V3Co2NiSi3 (P3m1)

The starting structure is that of CoSi2 (Fm-3m), with 1/3 of the Co replaced by Ni and 1/2 of the Si replaced by V in one ordered arrangement.

Our DFT code relaxed the cell in PBE, with our DFT code's soft PAW datasets, plane waves to 420 eV, Gaussian smearing of 0.1 eV. That geometry also served for PBEsol (VASP). A copy was also relaxed with the machine-learned potential MACE-MPA-0 and r2SCAN (our DFT code).

Computing times, on virtual CPUs of a shared Intel Xeon (Granite Rapids) server
Method | k-points | One run
PBE (our DFT code) | 10×10×3 | 2.3 min on 2 CPUs
PBEsol (VASP) | 10×10×3 | not given
r2SCAN (our DFT code) | 10×10×3 | 2 min on 4 CPUs
MACE-MPA-0 | n/a | under 1 s on 1 CPU
One run is the wall time to compute the 9-atom cell from scratch, at fixed geometry with those k-points, plus any analysis of its bands, orbitals and charges, which differs between methods.

The density of states is a broadened average over interpolated bands, and can be 20% or more from the value at the Fermi level itself. Bulk V3Co2NiSi3 was computed with parallel spins. At its relaxed geometry under PBE, the lower of two antiparallel starts ends within 15 meV per magnetic atom, so the true order is left open. A review of the runs doubts the density of states from r2SCAN (our DFT code), as the cell's symmetry or starting geometry may have kept it from a lower structure. A review of the runs doubts the spin moment per atom and density of states from r2SCAN (our DFT code), as the run may have ended in a false, metastable or unconverged electronic or spin state.

The crystal is trigonal, P3m1 (No. 156), with a = 3.826 Å, c = 9.641 Å. Its sites are Si 1c (2/3, 1/3, 0.416), 1b (1/3, 2/3, 0.580), 1b (1/3, 2/3, 0.090); V 1a (0, 0, 0.737), 1c (2/3, 1/3, 0.925), 1a (0, 0, 0.255); Co 1c (2/3, 1/3, 0.661), 1b (1/3, 2/3, 0.333); Ni 1a (0, 0, 0.004).

At 0 K, MACE-MPA-0 finds no imaginary vibration in a supercell of 36 atoms.

Property | PBE | MACE-MPA-0 | r2SCAN | PBEsol
Formation energy (eV/atom) | −0.301 | −0.243 | n/a | n/a
Spin moment per atom (μB) | 0.06 | n/a | 0.11 | 0.00
Volume per atom (Å³) | 13.58 | 13.65 | 13.32 | n/a
Bulk modulus (GPa) | n/a | 140 | n/a | n/a
Density of states at E_F (states/eV per atom) | 0.52 | n/a | 0.32 | 0.57

It has no band gap in PBE, and the states at the Fermi level are mainly V d.